Relaxed structures: Si4GeSn3

Hydrostatic pressure was applied to Si4GeSn3. The atoms and the lattice relaxed at each pressure.

Si4GeSn3 (Pmm2), relaxed in rev-vdW-DF2 (VASP):
{"group": "Pmm2", "cell": {"a": 4.204, "b": 8.28, "c": 5.969}, "sites": [["Ge", "1c", 0.5, 0, 0.724], ["Si", "1a", 0, 0, 0.5014], ["Si", "1b", 0, 0.5, 0.471], ["Si", "2g", 0, 0.2434, 0.2731], ["Sn", "1d", 0.5, 0.5, 0.7266], ["Sn", "2h", 0.5, 0.2378, 0.0154]]}

Si4GeSn3 (Pmm2), relaxed in SCAN+rVV10 (VASP):
{"group": "Pmm2", "cell": {"a": 4.15, "b": 8.19, "c": 5.903}, "sites": [["Ge", "1c", 0.5, 0, 0.7254], ["Si", "1a", 0, 0, 0.5031], ["Si", "1b", 0, 0.5, 0.4705], ["Si", "2g", 0, 0.2434, 0.2727], ["Sn", "1d", 0.5, 0.5, 0.726], ["Sn", "2h", 0.5, 0.2382, 0.0148]]}

Si4GeSn3 (Pmm2), relaxed in HISS (our DFT code):
{"group": "Pmm2", "cell": {"a": 4.144, "b": 8.203, "c": 5.888}, "sites": [["Ge", "1c", 0.5, 0, 0.7265], ["Si", "1a", 0, 0, 0.503], ["Si", "1b", 0, 0.5, 0.472], ["Si", "2g", 0, 0.2435, 0.2717], ["Sn", "1d", 0.5, 0.5, 0.727], ["Sn", "2h", 0.5, 0.2381, 0.014]]}

Si4GeSn3 (Pmm2), relaxed in LDA (SIESTA):
{"group": "Pmm2", "cell": {"a": 4.15, "b": 8.201, "c": 5.885}, "sites": [["Ge", "1c", 0.5, 0, 0.7246], ["Si", "1a", 0, 0, 0.5024], ["Si", "1b", 0, 0.5, 0.4714], ["Si", "2g", 0, 0.2434, 0.2725], ["Sn", "1d", 0.5, 0.5, 0.727], ["Sn", "2h", 0.5, 0.2377, 0.0149]]}

Si4GeSn3 (Pmm2), at 0.5 GPa, relaxed in r2SCAN (our DFT code):
{"group": "Pmm2", "cell": {"a": 4.16, "b": 8.23, "c": 5.915}, "sites": [["Ge", "1c", 0.5, 0, 0.7254], ["Si", "1a", 0, 0, 0.503], ["Si", "1b", 0, 0.5, 0.4709], ["Si", "2g", 0, 0.2432, 0.2726], ["Sn", "1d", 0.5, 0.5, 0.7265], ["Sn", "2h", 0.5, 0.2377, 0.0145]]}

Si4GeSn3 (Pmm2), at 0.5 GPa, relaxed in PBEsol (our DFT code):
{"group": "Pmm2", "cell": {"a": 4.153, "b": 8.198, "c": 5.892}, "sites": [["Ge", "1c", 0.5, 0, 0.7238], ["Si", "1a", 0, 0, 0.5028], ["Si", "1b", 0, 0.5, 0.4708], ["Si", "2g", 0, 0.2431, 0.2729], ["Sn", "1d", 0.5, 0.5, 0.7264], ["Sn", "2h", 0.5, 0.2372, 0.0152]]}

Si4GeSn3 (Pmm2), at 0.5 GPa, relaxed in rev-vdW-DF2 (VASP):
{"group": "Pmm2", "cell": {"a": 4.193, "b": 8.257, "c": 5.953}, "sites": [["Ge", "1c", 0.5, 0, 0.7238], ["Si", "1a", 0, 0, 0.5015], ["Si", "1b", 0, 0.5, 0.4709], ["Si", "2g", 0, 0.2434, 0.2732], ["Sn", "1d", 0.5, 0.5, 0.7266], ["Sn", "2h", 0.5, 0.2377, 0.0154]]}

Si4GeSn3 (Pmm2), at 0.5 GPa, relaxed in SCAN+rVV10 (VASP):
{"group": "Pmm2", "cell": {"a": 4.14, "b": 8.17, "c": 5.889}, "sites": [["Ge", "1c", 0.5, 0, 0.7251], ["Si", "1a", 0, 0, 0.5032], ["Si", "1b", 0, 0.5, 0.4703], ["Si", "2g", 0, 0.2433, 0.2728], ["Sn", "1d", 0.5, 0.5, 0.7259], ["Sn", "2h", 0.5, 0.2381, 0.0149]]}

Si4GeSn3 (Pmm2), at 0.5 GPa, relaxed in HSE06 (our DFT code):
{"group": "Pmm2", "cell": {"a": 4.157, "b": 8.223, "c": 5.906}, "sites": [["Ge", "1c", 0.5, 0, 0.7258], ["Si", "1a", 0, 0, 0.5026], ["Si", "1b", 0, 0.5, 0.4714], ["Si", "2g", 0, 0.2434, 0.2723], ["Sn", "1d", 0.5, 0.5, 0.7266], ["Sn", "2h", 0.5, 0.238, 0.0145]]}

Si4GeSn3 (Pmm2), at 0.5 GPa, relaxed in LDA (SIESTA):
{"group": "Pmm2", "cell": {"a": 4.14, "b": 8.181, "c": 5.871}, "sites": [["Ge", "1c", 0.5, 0, 0.7243], ["Si", "1a", 0, 0, 0.5024], ["Si", "1b", 0, 0.5, 0.4712], ["Si", "2g", 0, 0.2433, 0.2726], ["Sn", "1d", 0.5, 0.5, 0.7269], ["Sn", "2h", 0.5, 0.2376, 0.015]]}

Si4GeSn3 (Pmm2), at 1 GPa, relaxed in r2SCAN (our DFT code):
{"group": "Pmm2", "cell": {"a": 4.15, "b": 8.21, "c": 5.901}, "sites": [["Ge", "1c", 0.5, 0, 0.7251], ["Si", "1a", 0, 0, 0.5031], ["Si", "1b", 0, 0.5, 0.4708], ["Si", "2g", 0, 0.2432, 0.2727], ["Sn", "1d", 0.5, 0.5, 0.7265], ["Sn", "2h", 0.5, 0.2376, 0.0145]]}

Si4GeSn3 (Pmm2), at 1 GPa, relaxed in PBEsol (our DFT code):
{"group": "Pmm2", "cell": {"a": 4.143, "b": 8.178, "c": 5.878}, "sites": [["Ge", "1c", 0.5, 0, 0.7235], ["Si", "1a", 0, 0, 0.5029], ["Si", "1b", 0, 0.5, 0.4707], ["Si", "2g", 0, 0.2431, 0.273], ["Sn", "1d", 0.5, 0.5, 0.7264], ["Sn", "2h", 0.5, 0.2371, 0.0153]]}

Si4GeSn3 (Pmm2), at 1 GPa, relaxed in rev-vdW-DF2 (VASP):
{"group": "Pmm2", "cell": {"a": 4.182, "b": 8.235, "c": 5.937}, "sites": [["Ge", "1c", 0.5, 0, 0.7236], ["Si", "1a", 0, 0, 0.5015], ["Si", "1b", 0, 0.5, 0.4707], ["Si", "2g", 0, 0.2433, 0.2733], ["Sn", "1d", 0.5, 0.5, 0.7266], ["Sn", "2h", 0.5, 0.2376, 0.0155]]}

Si4GeSn3 (Pmm2), at 1 GPa, relaxed in SCAN+rVV10 (VASP):
{"group": "Pmm2", "cell": {"a": 4.131, "b": 8.15, "c": 5.876}, "sites": [["Ge", "1c", 0.5, 0, 0.7249], ["Si", "1a", 0, 0, 0.5034], ["Si", "1b", 0, 0.5, 0.4701], ["Si", "2g", 0, 0.2433, 0.2729], ["Sn", "1d", 0.5, 0.5, 0.7259], ["Sn", "2h", 0.5, 0.2381, 0.015]]}

Si4GeSn3 (Pmm2), at 1 GPa, relaxed in HSE06 (our DFT code):
{"group": "Pmm2", "cell": {"a": 4.147, "b": 8.204, "c": 5.892}, "sites": [["Ge", "1c", 0.5, 0, 0.7256], ["Si", "1a", 0, 0, 0.5027], ["Si", "1b", 0, 0.5, 0.4712], ["Si", "2g", 0, 0.2434, 0.2724], ["Sn", "1d", 0.5, 0.5, 0.7265], ["Sn", "2h", 0.5, 0.2379, 0.0146]]}

Si4GeSn3 (Pmm2), at 1 GPa, relaxed in LDA (SIESTA):
{"group": "Pmm2", "cell": {"a": 4.13, "b": 8.161, "c": 5.857}, "sites": [["Ge", "1c", 0.5, 0, 0.7241], ["Si", "1a", 0, 0, 0.5025], ["Si", "1b", 0, 0.5, 0.4711], ["Si", "2g", 0, 0.2433, 0.2727], ["Sn", "1d", 0.5, 0.5, 0.7269], ["Sn", "2h", 0.5, 0.2375, 0.015]]}

Si4GeSn3 (Pmm2), at 2 GPa, relaxed in r2SCAN (our DFT code):
{"group": "Pmm2", "cell": {"a": 4.131, "b": 8.172, "c": 5.875}, "sites": [["Ge", "1c", 0.5, 0, 0.7247], ["Si", "1a", 0, 0, 0.5032], ["Si", "1b", 0, 0.5, 0.4705], ["Si", "2g", 0, 0.2431, 0.2729], ["Sn", "1d", 0.5, 0.5, 0.7264], ["Sn", "2h", 0.5, 0.2374, 0.0147]]}

Si4GeSn3 (Pmm2), at 2 GPa, relaxed in PBEsol (our DFT code):
{"group": "Pmm2", "cell": {"a": 4.124, "b": 8.138, "c": 5.851}, "sites": [["Ge", "1c", 0.5, 0, 0.7231], ["Si", "1a", 0, 0, 0.503], ["Si", "1b", 0, 0.5, 0.4703], ["Si", "2g", 0, 0.243, 0.2732], ["Sn", "1d", 0.5, 0.5, 0.7263], ["Sn", "2h", 0.5, 0.237, 0.0154]]}

Si4GeSn3 (Pmm2), at 2 GPa, relaxed in rev-vdW-DF2 (VASP):
{"group": "Pmm2", "cell": {"a": 4.161, "b": 8.194, "c": 5.908}, "sites": [["Ge", "1c", 0.5, 0, 0.7231], ["Si", "1a", 0, 0, 0.5017], ["Si", "1b", 0, 0.5, 0.4703], ["Si", "2g", 0, 0.2432, 0.2736], ["Sn", "1d", 0.5, 0.5, 0.7266], ["Sn", "2h", 0.5, 0.2375, 0.0156]]}

Si4GeSn3 (Pmm2), at 2 GPa, relaxed in SCAN+rVV10 (VASP):
{"group": "Pmm2", "cell": {"a": 4.114, "b": 8.115, "c": 5.85}, "sites": [["Ge", "1c", 0.5, 0, 0.7243], ["Si", "1a", 0, 0, 0.5035], ["Si", "1b", 0, 0.5, 0.4699], ["Si", "2g", 0, 0.2432, 0.2731], ["Sn", "1d", 0.5, 0.5, 0.7261], ["Sn", "2h", 0.5, 0.2379, 0.015]]}

Si4GeSn3 (Pmm2), at 2 GPa, relaxed in HSE06 (our DFT code):
{"group": "Pmm2", "cell": {"a": 4.129, "b": 8.167, "c": 5.867}, "sites": [["Ge", "1c", 0.5, 0, 0.7251], ["Si", "1a", 0, 0, 0.5028], ["Si", "1b", 0, 0.5, 0.4709], ["Si", "2g", 0, 0.2433, 0.2726], ["Sn", "1d", 0.5, 0.5, 0.7265], ["Sn", "2h", 0.5, 0.2378, 0.0147]]}

Si4GeSn3 (Pmm2), at 2 GPa, relaxed in HISS (our DFT code):
{"group": "Pmm2", "cell": {"a": 4.11, "b": 8.132, "c": 5.84}, "sites": [["Ge", "1c", 0.5, 0, 0.7258], ["Si", "1a", 0, 0, 0.5033], ["Si", "1b", 0, 0.5, 0.4714], ["Si", "2g", 0, 0.2433, 0.2721], ["Sn", "1d", 0.5, 0.5, 0.7269], ["Sn", "2h", 0.5, 0.2378, 0.0142]]}

Si4GeSn3 (Pmm2), at 2 GPa, relaxed in LDA (SIESTA):
{"group": "Pmm2", "cell": {"a": 4.112, "b": 8.123, "c": 5.831}, "sites": [["Ge", "1c", 0.5, 0, 0.7236], ["Si", "1a", 0, 0, 0.5027], ["Si", "1b", 0, 0.5, 0.4708], ["Si", "2g", 0, 0.2432, 0.2729], ["Sn", "1d", 0.5, 0.5, 0.7268], ["Sn", "2h", 0.5, 0.2374, 0.0152]]}
